Computed properties of Ta5TiSi8 (Amm2)

This crystal was derived from Mo3Si4 (I4/mmm) by replacing 83.3% of the Mo by Ta in an ordered pattern, then replacing Mo by Ti.

VASP relaxed the cell in r2SCAN, with PBE PAW potentials (Si, Ti_sv, Ta_pv), a 450 eV cutoff, Gaussian smearing of 0.1 eV. A copy was also relaxed with PBEsol (VASP) and the machine-learned potential PET-OMAD-S.

Computing times, on virtual CPUs of a shared AMD EPYC server
Method | k-points | One run
r2SCAN (VASP) | 6×6×6 | not given
PBEsol (VASP) | 6×6×6 | not given
TASK (VASP) | 6×6×6 | not given
PET-OMAD-S | n/a | under 1 s on 1 CPU
PBEsol+DMFT (w2dynamics) | 8×8×8 | 24 min on 8 CPUs
One run is the wall time to compute the 14-atom cell from scratch, at fixed geometry with those k-points, plus any analysis of its bands, orbitals and charges, which differs between methods. DMFT's k-points and times are for primitive cells, which can have fewer atoms, and one run covers its bands and all the iterations of its loop.

The density of states is a broadened average over interpolated bands, and can be 20% or more from the value at the Fermi level itself. The k-mesh alone can make changes of about 3% in the density of states, so its trend here is hardly resolved.

Property | r2SCAN | PBEsol | PET-OMAD-S
Formation energy (eV/atom) | −0.334 | −0.449 | −0.438
Volume per atom (Å³) | 15.06 | 14.89 | 14.93
Bulk modulus (GPa) | n/a | n/a | 168
Density of states within 0.4 eV of E_F (states/eV per atom) | 0.38 | 0.43 | n/a

It has no band gap in r2SCAN, and the states at the Fermi level are mainly Ta d and Ti d. Dynamical mean-field theory (PBEsol+DMFT in w2dynamics; U = 3.7 eV and J = 0.57 eV on Ti d) describes the paramagnet at 600 K. Such results depend on U and J. The paramagnet is a Fermi liquid. It has a mass enhancement of 1.0 and no large unscreened d moment.

At 0 K, PET-OMAD-S finds no imaginary vibration in a supercell of 56 atoms.

The crystal is orthorhombic (Amm2). Its primitive cell in POSCAR format:
Ta5TiSi8
1.0
3.3177 3.3177 0
3.3181 -3.3181 0
-1.6589 -1.6589 -9.5775
Si Ta Ti
8 5 1
Direct
0.8587 0 0.7174
0.3581 0.5 0.7162
0.6413 0.5 0.2826
0.1413 0 0.2826
0.57 0 0.1401
0.0718 0.5 0.1437
0.9296 0.5 0.8592
0.4293 0 0.8585
0.0003 0 0.0006
0.5 0.5 0.9999
0.71 0 0.42
0.7889 0.5 0.5778
0.2888 0 0.5777
0.212 0.5 0.4239